Relaxed structures: Ru2PS2Br

In Ru2PS2Br, one Br atom in 4 was replaced by Se or Te. All runs used one cell of 24 atoms, in which the atoms and the lattice relaxed.

Se substituting for Br in Ru2PS2Br (P21), 1 in 4, relaxed in LDA:
24
Lattice="5.6837 0.0035 5.6535 -0.0151 5.6475 5.6718 -0.0575 -5.6844 5.7078" pbc="T T T"
Ru 1.443 -0.022 2.942
S 2.183 -0.744 4.911
Ru 1.527 -2.796 5.665
Ru 4.148 0.086 5.694
Ru 1.541 2.876 5.651
Se 0.688 -4.999 6.414
Br 0.681 0.688 6.417
S 3.464 2.076 6.427
S 0.765 -2.233 7.921
P 3.547 -0.669 7.869
S 0.784 3.441 7.91
Ru 4.216 2.8 8.348
Ru 4.182 -2.859 8.378
Ru 1.404 -0.03 8.632
S 4.851 0.61 9.1
P 2.041 -3.522 9.177
P 2.068 2.134 9.155
Br 4.937 -2.127 10.609
Br 4.969 3.527 10.593
S 2.062 -0.679 10.691
Ru 4.098 0.08 11.395
S 3.405 2.053 12.135
P 3.518 -0.686 13.552
S 4.813 0.593 14.81

Te substituting for Br in Ru2PS2Br (P21), 1 in 4, relaxed in LDA:
24
Lattice="5.7356 0.0023 5.705 0.0244 5.6542 5.6821 -0.0658 -5.7429 5.7689" pbc="T T T"
Ru 1.468 -0.04 3.016
S 2.188 -0.753 4.97
Ru 1.57 -2.785 5.708
Ru 4.133 0.07 5.731
Ru 1.583 2.865 5.67
Te 0.675 -5.04 6.491
Br 0.689 0.683 6.474
S 3.487 2.068 6.468
P 3.584 -0.699 7.926
S 0.792 -2.262 7.987
S 0.829 3.428 7.96
Ru 4.279 2.788 8.382
Ru 4.217 -2.896 8.45
Ru 1.446 -0.062 8.676
S 4.901 0.588 9.186
P 2.124 2.114 9.203
P 2.074 -3.579 9.259
Br 5.048 3.52 10.641
Br 5.001 -2.166 10.699
S 2.147 -0.761 10.728
Ru 4.171 0.046 11.48
S 3.474 2.032 12.209
P 3.576 -0.739 13.649
S 4.873 0.544 14.909
